Crystal record: Bi5CN4 (I4/m)

Bi5CN4 was derived from Sc5CN4 (I4/m) by replacing Sc by Bi.

Structure relaxed by PBEsol in the program VASP. Relaxed separately: the machine-learned potential PET-OMAD-S, r2SCAN-L (VASP) and r2SCAN (VASP).

Computing times, on virtual CPUs of a shared Intel Xeon server
Method | k-points | One run
PBEsol (VASP) | 8×8×8 | 2 min on 4 CPUs
r2SCAN-L (VASP) | 8×8×8 | 2 min on 6 CPUs
r2SCAN (VASP) | 8×8×8 | 3 min on 12 CPUs
PET-OMAD-S | n/a | under 1 s on 1 CPU
One run is the wall time to compute the 10-atom cell from scratch, at fixed geometry with those k-points, plus any analysis of its bands, orbitals and charges, which differs between methods.

A machine-learned potential finds that this structure, once disturbed, distorts and gains at least 29 meV per atom. Relaxed with PBEsol (GPAW) in place of PBEsol (VASP), this cell has proportions that differ by 4%, so its geometry is uncertain. The formation energy's elemental references include diamond-cubic C. r2SCAN-L is an orbital-free form of r2SCAN, which takes the density's Laplacian in place of the kinetic energy density. The density of states is a broadened average over interpolated bands, and can be 20% or more from the value at the Fermi level itself.

The crystal is tetragonal (I4/m). Its primitive cell in fractional coordinates:
a, b, c = 6.343, 6.343, 6.343 Å; α, β, γ = 98.67°, 98.67°, 134.3°
C 0.5 0.5 0
N 0.128 0.7405 0.8685
N 0.872 0.2595 0.1315
N 0.2595 0.128 0.3875
N 0.7405 0.872 0.6125
Bi 0 0 0
Bi 0.2069 0.3956 0.6025
Bi 0.7931 0.6044 0.3975
Bi 0.6044 0.2069 0.8112
Bi 0.3956 0.7931 0.1888

Formation energy (eV/atom): PBEsol gives 0.818, PET-OMAD-S gives 0.846, r2SCAN gives 0.900
Volume per atom (Å³): PBEsol gives 16.83, PET-OMAD-S gives 17.24, r2SCAN-L gives 18.13, r2SCAN gives 18.05
Density of states at E_F (states/eV per atom): PBEsol gives 0.17, r2SCAN-L gives 0.13, r2SCAN gives 0.12

It has no band gap in PBEsol.

At 0 K, PET-OMAD-S finds it unstable against strain. In PBEsol it is unstable against its elements.